Relaxed structures: Na2CS3

One point defect at a time was put into Na2CS3: C vacancy; S-on-C antisite; Li interstitial. The perfect cell has 36 atoms. Its lattice was held, and the atoms relaxed.

Na2CS3 (C2/c), relaxed in r2SCAN+D4:
{"group": "C2/c", "cell": {"a": 9.943, "b": 6.29, "c": 8.458, "beta": 107.43}, "sites": [["C", "4e", 0, 0.4141, 0.25], ["Na", "8f", 0.131, 0.1987, 0.6094], ["S", "4e", 0, 0.1403, 0.25], ["S", "8f", 0.1324, 0.4478, 0.8898]]}

A neutral C vacancy in Na2CS3 (C2/c), 36-atom cell, relaxed in r2SCAN:
35
Lattice="-2.5135 0 8.1376 10.001 0 0.0008 -5.0005 9.4961 -0.0004" pbc="T T T"
Na 5.89 4.293 0.836
Na 1.225 7.681 0.82
S 3.464 6.017 0.879
Na 1.162 1.486 1.039
S -1.661 2.884 1.013
S 4.015 0.211 1.611
S 3.945 2.286 1.68
C 4.469 6.842 2.002
S 4.546 8.568 1.994
C -0.681 3.749 2.125
S -0.554 5.468 2.077
Na 2.587 4.475 3.134
S 5.399 5.932 3.124
S 0.309 8.974 3.07
Na 7.745 1.074 3.163
Na -2.305 7.624 3.206
S 0.224 2.863 3.295
Na 4.498 1.757 4.588
Na -0.323 5.175 4.937
Na -5.249 8.112 4.899
S 2.06 0.24 4.977
S -3.013 3.166 5.005
S 2.142 6.612 4.973
S 3.26 4.055 6.071
C 3.151 5.773 6.086
C -1.902 8.93 6.093
C -1.903 2.559 6.152
S -1.933 7.211 6.212
S -1.554 0.876 6.323
Na 1.325 2.068 6.97
S 4.148 0.363 7.079
S -1.067 3.661 7.182
Na -3.676 4.95 7.195
S 4.078 6.667 7.225
Na 1.574 8.315 7.199

A neutral C vacancy in Na2CS3 (C2/c), 36-atom cell, relaxed in PBEsol:
35
Lattice="-2.5427 0 8.0782 9.9121 0 -0.0626 -4.956 9.4128 0.0313" pbc="T T T"
Na 5.894 4.219 0.833
S 3.443 5.866 0.787
Na 1.279 7.623 0.841
Na 1.166 1.434 1.045
S -1.602 2.783 0.985
S 3.997 0.17 1.57
S 3.918 2.247 1.623
C 4.396 6.719 1.933
S 4.43 8.445 1.905
C -0.666 3.662 2.124
S -0.556 5.381 2.068
Na 7.647 1.038 3.105
Na 2.527 4.415 3.08
S 5.31 5.838 3.094
S 0.288 8.844 3.103
Na -2.331 7.532 3.174
S 0.214 2.786 3.323
Na 4.446 1.764 4.507
S 1.999 0.28 4.847
S -3 3.187 4.928
Na -0.366 5.146 4.91
S 2.091 6.571 4.873
Na -5.219 8.048 4.884
S 3.265 4.056 6.02
C 3.096 5.77 6.02
C -1.954 8.905 6.04
C -1.922 2.578 6.106
S -1.977 7.188 6.186
S -1.568 0.895 6.276
Na 1.265 2.108 6.852
S 4.011 0.439 7.021
Na -3.743 4.918 7.138
Na 1.456 8.278 7.063
S -1.126 3.679 7.169
S 3.969 6.694 7.176

A neutral C vacancy in Na2CS3 (C2/c), 36-atom cell, relaxed in r2SCAN+D4:
35
Lattice="-2.5166 0 8.0747 9.9428 0 -0.0209 -4.9714 9.4356 0.0105" pbc="T T T"
Na 5.877 4.244 0.833
S 3.44 5.951 0.844
Na 1.218 7.616 0.822
Na 1.171 1.439 1.039
S -1.645 2.827 0.991
S 3.994 0.191 1.583
S 3.93 2.265 1.654
C 4.434 6.776 1.974
S 4.511 8.502 1.964
C -0.68 3.702 2.106
S -0.567 5.421 2.053
Na 7.692 1.042 3.132
Na 2.557 4.435 3.098
S 5.353 5.87 3.106
S 0.299 8.894 3.068
Na -2.319 7.567 3.159
S 0.225 2.827 3.283
Na 4.478 1.77 4.534
S 2.041 0.271 4.9
S -3 3.174 4.945
Na -0.341 5.161 4.902
S 2.115 6.586 4.916
Na -5.204 8.075 4.883
S 3.243 4.037 6.018
C 3.121 5.754 6.035
C -1.912 8.897 6.042
C -1.903 2.561 6.101
S -1.96 7.178 6.164
S -1.561 0.875 6.267
Na 1.3 2.08 6.893
S 4.103 0.384 7.026
S -1.076 3.655 7.144
Na -3.687 4.924 7.137
Na 1.531 8.283 7.128
S 4.037 6.651 7.18

A neutral S-on-C antisite in Na2CS3 (C2/c), 36-atom cell, relaxed in r2SCAN:
36
Lattice="-2.5135 0 8.1376 10.001 0 0.0008 -5.0005 9.4961 -0.0004" pbc="T T T"
Na 0.982 7.474 0.675
S -1.546 9.065 0.667
Na 5.914 4.402 0.955
S 3.366 6.065 0.976
Na 1.256 1.382 1.1
S -1.69 2.831 1.084
S 4.925 0.674 1.584
S 4.101 2.505 1.992
C -0.696 3.739 2.143
S -0.659 5.462 2.075
C 4.375 6.897 2.092
S 4.501 8.613 2.058
Na -2.387 7.687 3.02
S 5.289 5.991 3.23
S 0.489 9.139 3.25
S 0.292 2.911 3.287
Na 2.57 4.605 3.287
Na 7.921 1.129 3.376
S 2.151 0.355 4.843
Na 4.616 1.917 4.799
Na -0.394 5.154 5.006
S -2.93 3.361 5.064
S 2.061 6.643 5.13
Na -5.059 8.106 5.086
C -1.913 8.898 5.938
S -2.145 7.189 5.957
C -1.897 2.615 6.212
S 3.118 4.04 6.176
C 3.066 5.76 6.205
S -1.679 0.906 6.261
S 4.197 0.171 6.974
Na 1.224 1.914 6.98
S -1.024 3.594 7.327
Na -3.683 4.931 7.312
S 4.056 6.62 7.322
Na 1.628 8.304 7.363

A neutral S-on-C antisite in Na2CS3 (C2/c), 36-atom cell, relaxed in PBEsol:
36
Lattice="-2.5427 0 8.0782 9.9121 0 -0.0626 -4.956 9.4128 0.0313" pbc="T T T"
S -1.538 8.922 0.631
Na 0.992 7.355 0.666
Na 5.928 4.336 0.945
S 3.358 5.923 0.892
S -1.628 2.729 1.041
Na 1.259 1.353 1.097
S 4.874 0.614 1.548
S 4.049 2.468 1.892
C 4.32 6.775 2.038
S 4.417 8.492 1.995
C -0.684 3.652 2.136
S -0.671 5.374 2.06
Na -2.415 7.61 2.992
Na 2.508 4.547 3.23
S 5.212 5.888 3.21
Na 7.809 1.081 3.299
S 0.272 2.838 3.316
S 0.43 9.013 3.28
S 2.076 0.405 4.74
Na 4.558 1.924 4.717
S -2.92 3.377 4.979
Na -0.387 5.144 4.977
S 2.051 6.644 5.02
Na -5.042 8.049 5.08
S -2.162 7.165 5.905
C -1.965 8.877 5.895
S 3.098 4.053 6.115
C 3.024 5.773 6.138
S -1.706 0.927 6.23
C -1.92 2.636 6.162
S 4.046 0.251 6.947
Na 1.174 1.939 6.912
Na -3.747 4.889 7.234
S -1.074 3.619 7.296
S 3.965 6.639 7.293
Na 1.508 8.266 7.256

A neutral S-on-C antisite in Na2CS3 (C2/c), 36-atom cell, relaxed in r2SCAN+D4:
36
Lattice="-2.5166 0 8.0747 9.9428 0 -0.0209 -4.9714 9.4356 0.0105" pbc="T T T"
Na 0.982 7.418 0.686
S -1.545 8.983 0.652
Na 5.903 4.359 0.945
S 3.346 6.004 0.942
S -1.677 2.785 1.049
Na 1.253 1.354 1.093
S 4.891 0.65 1.569
S 4.071 2.487 1.955
S 4.468 8.551 2.038
C -0.699 3.693 2.122
S -0.665 5.416 2.057
C 4.345 6.835 2.069
Na -2.387 7.621 2.995
Na 2.526 4.558 3.238
S 5.251 5.93 3.213
Na 7.854 1.102 3.32
S 0.278 2.867 3.275
S 0.471 9.059 3.251
Na 4.585 1.929 4.747
S 2.127 0.372 4.782
S -2.925 3.358 5.006
Na -0.385 5.135 4.972
S 2.044 6.624 5.057
Na -5.039 8.076 5.06
S -2.127 7.153 5.916
C -1.911 8.863 5.895
S 3.086 4.021 6.116
C 3.035 5.741 6.143
S -1.69 0.9 6.212
C -1.902 2.609 6.161
S 4.155 0.207 6.928
Na 1.212 1.917 6.928
Na -3.684 4.922 7.243
S -1.032 3.586 7.279
S 4.015 6.599 7.269
Na 1.586 8.271 7.289

A neutral Li interstitial in Na2CS3 (C2/c), 36-atom cell, relaxed in r2SCAN:
37
Lattice="-2.5135 0 8.1376 10.001 0 0.0008 -5.0005 9.4961 -0.0004" pbc="T T T"
Na 0.7 7.251 0.784
S -1.546 9.063 0.889
Na 5.876 4.43 0.991
S 3.254 6.123 0.985
Na 1.253 1.345 1.126
S 8.179 2.698 1.128
Li 7.375 0.33 1.192
C 4.434 0.559 1.897
S 4.172 2.26 1.925
S -0.905 5.338 2.096
C 4.254 6.964 2.096
S 4.336 8.699 2.097
C -0.805 3.621 2.183
S 0.65 9.297 2.882
Na 2.648 4.477 3.246
S 5.235 6.076 3.192
Na -2.382 7.593 3.169
S 0.284 2.856 3.276
Na 8.012 1.265 3.733
Na 4.664 1.888 4.761
S 2.144 0.33 4.892
Na -0.395 5.067 5.033
S 2.051 6.569 5.046
Na -5.116 8.116 5.126
S -2.946 3.381 5.181
C -1.929 8.918 6.032
S -2.068 7.209 6.095
S 3.147 4.011 6.182
C 3.046 5.731 6.17
C -1.909 2.647 6.348
S -1.697 0.929 6.442
S 4.161 0.319 7.042
Na 1.266 1.886 7.128
Na 1.551 8.208 7.23
Na -3.847 4.839 7.343
S 3.978 6.635 7.312
S -1.027 3.643 7.435

A neutral Li interstitial in Na2CS3 (C2/c), 36-atom cell, relaxed in PBEsol:
37
Lattice="-2.5427 0 8.0782 9.9121 0 -0.0626 -4.956 9.4128 0.0313" pbc="T T T"
Na 0.684 7.081 0.801
S -1.535 8.917 0.849
S 3.249 6.019 0.915
S 8.116 2.582 1.031
Na 5.872 4.372 0.98
Li 7.287 0.253 1.149
Na 1.257 1.316 1.135
C 4.389 0.494 1.837
S 4.134 2.197 1.851
S -0.978 5.237 2.075
C 4.216 6.857 2.06
S 4.296 8.589 2.064
C -0.826 3.525 2.172
S 0.629 9.149 2.878
Na -2.405 7.526 3.15
Na 2.589 4.419 3.182
S 5.168 5.967 3.181
S 0.265 2.792 3.287
Na 7.904 1.22 3.667
Na 4.619 1.909 4.662
S 2.083 0.383 4.78
S 2.02 6.56 4.933
Na -0.399 5.052 4.996
S -2.926 3.409 5.102
Na -5.072 8.055 5.132
C -1.947 8.919 5.979
S 3.115 4.019 6.118
C 2.99 5.738 6.093
S -2.053 7.21 6.066
C -1.929 2.685 6.311
S -1.719 0.969 6.428
S 4.046 0.445 6.971
Na 1.191 1.912 7.028
Na 1.424 8.173 7.11
Na -3.936 4.777 7.26
S 3.878 6.652 7.26
S -1.082 3.691 7.421

A neutral Li interstitial in Na2CS3 (C2/c), 36-atom cell, relaxed in r2SCAN+D4:
37
Lattice="-2.5166 0 8.0747 9.9428 0 -0.0209 -4.9714 9.4356 0.0105" pbc="T T T"
Na 0.702 7.183 0.78
S 3.242 6.069 0.945
S -1.54 8.98 0.865
Na 5.844 4.385 0.967
Na 1.254 1.32 1.133
S 8.125 2.664 1.092
Li 7.33 0.31 1.179
C 4.404 0.533 1.87
S 4.148 2.235 1.895
S -0.895 5.297 2.089
C 4.236 6.899 2.071
S 4.322 8.633 2.082
C -0.806 3.581 2.175
S 0.635 9.209 2.879
Na -2.379 7.528 3.137
Na 2.601 4.438 3.186
S 5.203 6.003 3.17
S 0.273 2.811 3.274
Na 7.938 1.235 3.696
Na 4.626 1.907 4.713
S 2.118 0.345 4.821
Na -0.38 5.049 5.01
S 2.032 6.559 4.969
S -2.939 3.382 5.131
Na -5.089 8.078 5.089
S -2.06 7.171 6.043
C -1.928 8.879 5.977
S 3.098 3.996 6.116
C 3.011 5.716 6.102
C -1.915 2.65 6.309
S -1.702 0.932 6.408
S 4.118 0.349 6.982
Na 1.227 1.885 7.053
Na 1.513 8.183 7.155
Na -3.844 4.828 7.284
S 3.939 6.613 7.25
S -1.04 3.646 7.402
